Crystal record: PbBi2V2O9 (Cmc21)

The starting structure is that of PbBi2Nb2O9 (Cmc21), with Nb replaced by V.

VASP relaxed the atoms and the lattice in PBE+U, with PBE PAW potentials (O, V_pv, Pb_d, Bi), a 520 eV cutoff, Gaussian smearing of 0.05 eV, U = 3.25 eV on V d and 4×4×4 k-points along the computed cell's own vectors. r2SCAN was run once at that geometry, with no U, from the same starting spins. The spins are collinear and spin–orbit coupling is left out, so no moment has an orbital part. An atom's moment is the part within a sphere round it, so the atoms' moments needn't add up to the cell's.

Computing times, on virtual CPUs of a shared server
Method | k-points | Work | Runs | Total CPU time
PBE+U (VASP) | 4×4×4 | 1 cell of 28 atoms, relaxed | 4 | 4.1 h
r2SCAN (VASP) | 4×4×4 | 1 cell of 28 atoms, fixed geometry | 1 | 2 h
A total includes any relaxation, mostly from another method's geometry, and further runs for band edges, spin states, other properties or references, whose cells and meshes can differ.

The PBE+U formation energy is against the pure elements, each relaxed by the same method but with no U on V. It includes the fitted corrections of Wang et al. (2021) that the Materials Project uses: −0.687 eV for each O and −1.700 eV for each V. In a test on known compounds, such values lay typically 0.05 eV per atom from measured enthalpies, and over 0.18 in one case of ten. It doesn't show whether the crystal is stable against other compounds.

Net spin moment of the 28-atom cell: PBE+U gives 0.00 μB, r2SCAN gives 0.02 μB
Formation energy: PBE+U gives −2.001 eV/atom
Volume: PBE+U gives 13.63 Å³ per atom

In PBE+U the state given has no atom with a moment of 0.1 μB or more, and a gap at the computed k-points. Its spins started with sizes of 3 μB on V. The crystal was first relaxed from a start with parallel spins, and two other patterns of signs were then tried at that geometry. Both ended with much the same moments as the first. An order that wasn't tried may lie lower. The relaxation kept the symmetry of the atoms and their starting spins. Any distortions of under 0.02 Å were then averaged out.

The crystal is orthorhombic, Cmc21 (No. 36), with a = 23.816 Å, b = 5.598 Å, c = 5.725 Å. These and the sites are of the conventional cell, and the computed one has 28 atoms.

Element | Site | Position | Spin moment in PBE+U (μB) | Spin moment in r2SCAN (μB)
O | 8b | 0.1536, 0.3113, 0.3121 | 0.00 | 0.00
O | 8b | 0.0697, 0.4714, 0.0407 | 0.00 | 0.00
O | 8b | 0.0871, 0.0096, 0.5788 | 0.00 | 0.00
O | 8b | 0.2482, 0.0115, 0.4803 | 0.00 | 0.00
O | 4a | 0, 0.2089, 0.3228 | 0.00 | 0.00
V | 8b | 0.0825, 0.2495, 0.2460 | 0.00 | 0.00
Pb | 4a | 0, 0.2414, 0.7459 | 0.00 | 0.00
Bi | 8b | 0.3027, 0.2248, 0.1899 | 0.00 | 0.00